Relaxed structures: Zr2InN

In Zr2InN, one Zr atom in 16 was replaced by Mo or Hf. All runs used one cell of 32 atoms, in which the atoms and the lattice relaxed.

Mo substituting for Zr in Zr2InN (P63/mmc), 1 in 16, relaxed in r2SCAN (VASP):
{"group": "P3m1", "cell": {"a": 6.544, "c": 14.89}, "sites": [["In", "1a", 0, 0, 0.249], ["In", "1b", "1/3", "2/3", 0.7495], ["In", "3d", 0.3237, 0.1619, 0.7534], ["In", "3d", 0.5009, 0.0018, 0.2489], ["Mo", "1a", 0, 0, 0.9172], ["N", "1c", "2/3", "1/3", 0.5], ["N", "1c", "2/3", "1/3", 0.9984], ["N", "3d", 0.1675, 0.335, 0.5004], ["N", "3d", 0.1683, 0.3367, 0.9995], ["Zr", "1a", 0, 0, 0.5835], ["Zr", "1b", "1/3", "2/3", 0.0845], ["Zr", "1b", "1/3", "2/3", 0.4155], ["Zr", "3d", 0.0006, 0.5003, 0.9151], ["Zr", "3d", 0.3302, 0.1651, 0.0815], ["Zr", "3d", 0.3337, 0.1668, 0.416], ["Zr", "3d", 0.5001, 0.0003, 0.586]]}

Mo substituting for Zr in Zr2InN (P63/mmc), 1 in 16, relaxed in PBEsol (VASP):
{"group": "P3m1", "cell": {"a": 6.491, "c": 14.768}, "sites": [["In", "1a", 0, 0, 0.249], ["In", "1b", "1/3", "2/3", 0.7497], ["In", "3d", 0.3235, 0.1618, 0.7535], ["In", "3d", 0.5007, 0.0014, 0.2489], ["Mo", "1a", 0, 0, 0.9189], ["N", "1c", "2/3", "1/3", 0.5004], ["N", "1c", "2/3", "1/3", 0.9988], ["N", "3d", 0.1673, 0.3346, 0.9986], ["N", "3d", 0.1674, 0.3347, 0.5005], ["Zr", "1a", 0, 0, 0.5837], ["Zr", "1b", "1/3", "2/3", 0.0833], ["Zr", "1b", "1/3", "2/3", 0.416], ["Zr", "3d", 0.0001, 0.5, 0.9152], ["Zr", "3d", 0.3308, 0.1654, 0.0813], ["Zr", "3d", 0.3337, 0.1668, 0.4163], ["Zr", "3d", 0.5002, 0.0003, 0.5858]]}

Hf substituting for Zr in Zr2InN (P63/mmc), 1 in 16, relaxed in r2SCAN (VASP):
{"group": "P3m1", "cell": {"a": 6.574, "c": 14.909}, "sites": [["Hf", "1a", 0, 0, 0.9178], ["In", "1a", 0, 0, 0.25], ["In", "1b", "1/3", "2/3", 0.7501], ["In", "3d", 0.001, 0.5005, 0.2499], ["In", "3d", 0.3311, 0.1655, 0.7507], ["N", "1c", "2/3", "1/3", 0.5002], ["N", "1c", "2/3", "1/3", 0.9998], ["N", "3d", 0.1637, 0.3273, 0.9982], ["N", "3d", 0.1667, 0.3334, 0.5003], ["Zr", "1a", 0, 0, 0.5842], ["Zr", "1b", "1/3", "2/3", 0.0825], ["Zr", "1b", "1/3", "2/3", 0.4164], ["Zr", "3d", 0.3334, 0.1667, 0.4162], ["Zr", "3d", 0.334, 0.167, 0.0841], ["Zr", "3d", 0.5001, 0.0001, 0.5846], ["Zr", "3d", 0.5002, 0.0004, 0.9157]]}

Hf substituting for Zr in Zr2InN (P63/mmc), 1 in 16, relaxed in PBEsol (VASP):
{"group": "P3m1", "cell": {"a": 6.515, "c": 14.81}, "sites": [["Hf", "1a", 0, 0, 0.9175], ["In", "1a", 0, 0, 0.2501], ["In", "1b", "1/3", "2/3", 0.7501], ["In", "3d", 0.0008, 0.5004, 0.2499], ["In", "3d", 0.3315, 0.1658, 0.7506], ["N", "1c", "2/3", "1/3", 0.5002], ["N", "1c", "2/3", "1/3", 0.9999], ["N", "3d", 0.1643, 0.3287, 0.9987], ["N", "3d", 0.1667, 0.3334, 0.5003], ["Zr", "1a", 0, 0, 0.584], ["Zr", "1b", "1/3", "2/3", 0.0826], ["Zr", "1b", "1/3", "2/3", 0.4165], ["Zr", "3d", 0.3334, 0.1667, 0.4163], ["Zr", "3d", 0.3337, 0.1669, 0.0839], ["Zr", "3d", 0.5, 0.0001, 0.5842], ["Zr", "3d", 0.5002, 0.0005, 0.9159]]}
